Computed properties of Sn2Si3GeSe12 (P1)

This crystal was modelled from SnGe2Se6 (C2/c) by replacing 75% of the Ge by Si in an ordered pattern.

We optimised the atoms and lattice with plane-wave HSE06 in VASP. For comparison we relaxed it with r2SCAN (VASP) and the machine-learned potential PET-MAD-S 1.6+D3(BJ).

Computing times, on virtual CPUs of a shared AMD EPYC server
Method | k-points | One run
HSE06 (VASP) | 2×2×3 | 12 min on 16 CPUs
r2SCAN (VASP) | 3×3×4 | 5.3 min on 8 CPUs
M06-SX (VASP) | 2×2×2 | 6.9 min on 16 CPUs
PET-MAD-S 1.6+D3(BJ) | n/a | under 1 s on 1 CPU
One run is the wall time to compute the 18-atom cell from scratch, at fixed geometry with those k-points, plus any analysis of its bands, orbitals and charges, which differs between methods. Semilocal runs correct the energies, forces and stresses of HSE06 (VASP) for a coarse k-mesh, and a single run's time leaves them out.

The HSE06 k-mesh is coarse, which can put its gap about 0.05 eV off.

The crystal is triclinic (P1). Its primitive cell in POSCAR format:
Sn2Si3GeSe12
1.0
6.7488 -6.8333 -0.0603
6.7565 6.8404 -0.0818
-2.6825 -0.0105 5.62
Ge Si Se Sn
1 3 12 2
Direct
0.7934 0.634 0.334
0.207 0.3652 0.6675
0.3645 0.2091 0.1676
0.635 0.7927 0.8353
0.019 0.1948 0.598
0.9893 0.8087 0.4028
0.8099 0.9763 0.9054
0.1953 0.0208 0.1003
0.8351 0.4067 0.086
0.155 0.5838 0.89
0.5833 0.1597 0.3916
0.4191 0.8446 0.6088
0.7203 0.5865 0.6359
0.2761 0.4113 0.3757
0.4098 0.2789 0.8756
0.5837 0.7276 0.125
0.7947 0.204 0.247
0.2095 0.7954 0.7533

At 0 K, PET-MAD-S 1.6+D3(BJ) finds no imaginary vibration in a supercell of 36 atoms.

Property | Method and value
Band gap (eV) | HSE06 gives 2.19, r2SCAN gives 1.55
Formation energy (eV/atom) | HSE06 gives −0.389, r2SCAN gives −0.396, PET-MAD-S 1.6+D3(BJ) gives −0.404
Volume per atom (Å³) | HSE06 gives 28.68, r2SCAN gives 28.36, PET-MAD-S 1.6+D3(BJ) gives 27.09
Bulk modulus (GPa) | PET-MAD-S 1.6+D3(BJ) gives 25

In HSE06 the gap is indirect; the valence edge is mainly Se p; the conduction edge is mainly Se p and Sn s.